Relaxed structures: PbFe2HfO6

The amount of H in PbFe2HfO6 was varied, by putting it in place of one O atom (next to 1 Fe and 1 Hf) in cells of 30 and 10 atoms. In each cell the atoms and the lattice relaxed.

PbFe2HfO6 (Amm2), spin-polarized, not the ground state, relaxed in r2SCAN:
{"group": "Amm2", "cell": {"a": 6.883, "b": 5.903, "c": 8.682}, "sites": [["Fe", "4c", 0.2432, 0, 0.0054], ["Hf", "2a", 0, 0, 0.3517], ["O", "2a", 0, 0, 0.1265], ["O", "2b", 0.5, 0, 0.0997], ["O", "8f", 0.2088, 0.2377, 0.3947], ["Pb", "2b", 0.5, 0, 0.378]]}

PbFe2HfO6 (Amm2), spin-polarized, not the ground state, relaxed in r2SCAN+rVV10 (doubtful: it relaxed to a cell whose proportions differ from the given one's by over 8%):
{"group": "Amm2", "cell": {"a": 6.883, "b": 5.936, "c": 8.216}, "sites": [["Fe", "4c", 0.2476, 0, 0.0029], ["Hf", "2a", 0, 0, 0.3549], ["O", "2a", 0, 0, 0.1196], ["O", "2b", 0.5, 0, 0.1073], ["O", "8f", 0.2123, 0.237, 0.3882], ["Pb", "2b", 0.5, 0, 0.4056]]}

H substituting for O (next to 1 Fe and 1 Hf) in PbFe2HfO6 (Amm2), 5.56% H, spin-polarized, not the ground state, relaxed in HSE06:
30
Lattice="-4.6396 -2.9486 6.7748 4.2343 -2.9188 6.9641 -0.1721 5.8796 6.8755" pbc="T T T"
Fe -0.091 0.001 3.191
O 0.616 -0.026 4.992
Fe -0.224 -0.007 6.751
O -1.192 1.555 6.917
O -1.188 -1.552 7.035
O 3.358 -1.323 6.952
Hf -1.563 -3.032 8.318
O 0.907 0.007 8.29
O -3.527 -2.937 8.372
Hf -1.549 2.926 8.382
Hf 2.839 0.039 8.465
H -0.895 -1.596 9.695
O -1.134 1.596 9.814
O -1.246 4.357 9.826
O 3.219 -1.363 9.874
O 3.199 1.471 9.867
Fe -0.157 -0.015 10.129
O -3.877 2.891 11.767
Pb -1.449 2.929 11.751
Pb -1.619 -2.881 11.874
Pb 2.936 0.042 11.93
O 0.576 -0.032 11.973
Fe -4.729 2.947 13.513
Fe -0.299 -0.027 13.643
O -1.297 -1.551 13.805
O -1.358 1.491 13.834
O 3.188 1.433 13.94
O 0.712 0.013 15.331
O -1.283 1.635 16.746
Fe -0.419 0.014 16.955

H substituting for O (next to 1 Fe and 1 Hf) in PbFe2HfO6 (Amm2), 5.56% H, spin-polarized, not the ground state, relaxed in PBEsol:
30
Lattice="-4.6256 -2.9019 6.7299 4.2384 -2.9186 6.9092 -0.2105 5.8552 6.8338" pbc="T T T"
Fe -0.008 -0.012 3.202
O 0.746 -0.064 4.986
Fe -0.1 -0.001 6.732
O -1.048 1.569 6.892
O -1.041 -1.561 6.997
O 3.355 -1.329 6.959
Hf -1.575 -3.022 8.229
O -3.517 -2.9 8.306
Hf -1.592 2.943 8.286
O 0.895 -0.003 8.455
Hf 2.853 0.004 8.451
H -1.26 -1.407 9.683
O -1.311 1.512 9.74
O -1.168 4.296 9.735
O -0.94 -4.133 9.756
O 3.282 -1.382 9.863
Fe -0.318 0.005 9.988
Pb -1.498 2.947 11.699
O -3.845 2.984 11.705
Pb -1.536 -2.855 11.792
O 0.406 -0.062 11.755
Pb 2.826 0.025 11.822
Fe -4.748 2.976 13.42
Fe -0.397 -0.001 13.505
O -1.387 -1.516 13.732
O -1.511 1.468 13.688
O 3.118 1.429 13.792
O 0.688 0.04 15.118
O -1.337 -1.475 16.566
Fe -0.35 0.06 16.825

H substituting for O (next to 1 Fe and 1 Hf) in PbFe2HfO6 (Amm2), 5.56% H, spin-polarized, not the ground state, relaxed in r2SCAN:
30
Lattice="-4.5416 -2.9514 6.7953 4.1331 -2.9214 6.9772 -0.1744 5.8961 6.897" pbc="T T T"
Fe -0.104 -0.001 3.213
O 0.628 -0.016 5.009
Fe -0.248 -0.006 6.754
O -1.213 1.557 6.928
O -1.195 -1.565 7.025
O 3.26 -1.318 6.98
Hf -1.526 -3.039 8.338
O 0.834 0.018 8.337
O -3.474 -2.93 8.411
Hf -1.513 2.933 8.403
Hf 2.762 0.046 8.496
H -0.869 -1.572 9.698
O -1.113 1.57 9.833
O 3.098 -1.366 9.913
O 3.109 1.478 9.905
O -1.244 4.357 9.864
Fe -0.16 -0.02 10.147
O -3.755 2.907 11.813
Pb -1.346 2.933 11.802
Pb -1.532 -2.868 11.908
O 0.559 -0.017 11.956
Pb 2.94 0.049 11.952
Fe -4.628 2.967 13.553
Fe -0.309 -0.017 13.656
O -1.31 -1.535 13.855
O -1.371 1.498 13.866
O 3.095 1.444 13.977
O 0.664 0.026 15.366
O -1.28 1.651 16.801
Fe -0.415 0.027 17.014

H substituting for O (next to 1 Fe and 1 Hf) in PbFe2HfO6 (Amm2), 5.56% H, spin-polarized, not the ground state, relaxed in r2SCAN+rVV10 (doubtful: it relaxed to a cell whose proportions differ from the given one's by over 8%):
30
Lattice="-4.3012 -2.9562 6.8059 3.9373 -2.9307 7.0024 -0.1582 5.9239 6.9207" pbc="T T T"
Fe -0.094 0.014 3.25
O 0.701 0.053 5.015
Fe -0.224 0.009 6.735
O -1.221 1.553 6.932
O -1.086 -1.597 6.995
O 3.04 -1.341 7.021
Hf -1.404 -3.058 8.333
O -3.32 -2.852 8.419
O 0.732 0.062 8.386
Hf -1.397 2.935 8.427
Hf 2.644 0.034 8.544
H -0.856 -1.587 9.738
O -1.147 1.555 9.884
O -1.122 4.346 9.904
O 2.854 -1.391 9.989
O 2.964 1.456 9.975
Fe -0.183 -0.03 10.205
Pb -1.085 2.925 11.826
O -3.511 2.988 11.834
Pb -1.215 -2.893 11.95
O 0.588 0.019 11.985
Pb 2.986 0.033 11.997
Fe -0.299 0 13.67
O -1.246 -1.545 13.903
O -1.391 1.497 13.859
O 2.973 1.432 14.011
O 0.603 0.121 15.401
O -1.305 1.65 16.851
Fe -0.395 0.05 17.082
Fe -0.443 0.064 20.57

H substituting for O (next to 1 Fe and 1 Hf) in PbFe2HfO6 (Amm2), 16.7% H, spin-polarized, not the ground state, relaxed in HSE06:
10
Lattice="4.4191 -2.905 0.0525 4.4525 2.9563 0.0605 -0.2533 0.0085 6.9195" pbc="T T T"
O 3.478 -1.349 0.043
O 3.441 1.429 0.214
Hf 3.042 -0.064 1.51
O 1.101 -0.045 1.501
H 3.527 1.469 2.888
O 3.556 -1.197 3.052
Fe -0.047 0.008 3.299
O 0.654 -0.141 5.141
Pb 2.977 0.089 5.067
Fe 4.237 2.923 6.883

H substituting for O (next to 1 Fe and 1 Hf) in PbFe2HfO6 (Amm2), 16.7% H, spin-polarized, not the ground state, relaxed in PBEsol:
10
Lattice="4.3648 -2.8704 0.0314 4.39 2.9094 0.0474 -0.276 0.0186 6.822" pbc="T T T"
O 3.542 -1.263 0.034
O 3.2 1.478 0.213
O 1.06 -0.227 1.524
Hf 2.994 -0.049 1.499
H 3.41 1.53 2.854
O 3.687 -1.163 3.016
Fe 0.027 0.006 3.211
O 0.579 -0.256 5.014
Pb 2.893 0.164 4.961
Fe 4.118 2.866 6.76

H substituting for O (next to 1 Fe and 1 Hf) in PbFe2HfO6 (Amm2), 16.7% H, spin-polarized, not the ground state, relaxed in r2SCAN:
10
Lattice="4.3257 -2.8903 0.0066 4.366 2.9531 0.0188 -0.3163 0.0136 6.9063" pbc="T T T"
O 3.466 -1.282 0.016
O 3.213 1.476 0.168
O 1.043 -0.164 1.513
Hf 2.977 -0.035 1.495
H 3.427 1.509 2.837
O 3.604 -1.168 3.01
Fe -0.021 0.002 3.274
Pb 2.864 0.137 5.025
O 0.541 -0.215 5.117
Fe 4.042 2.91 6.822
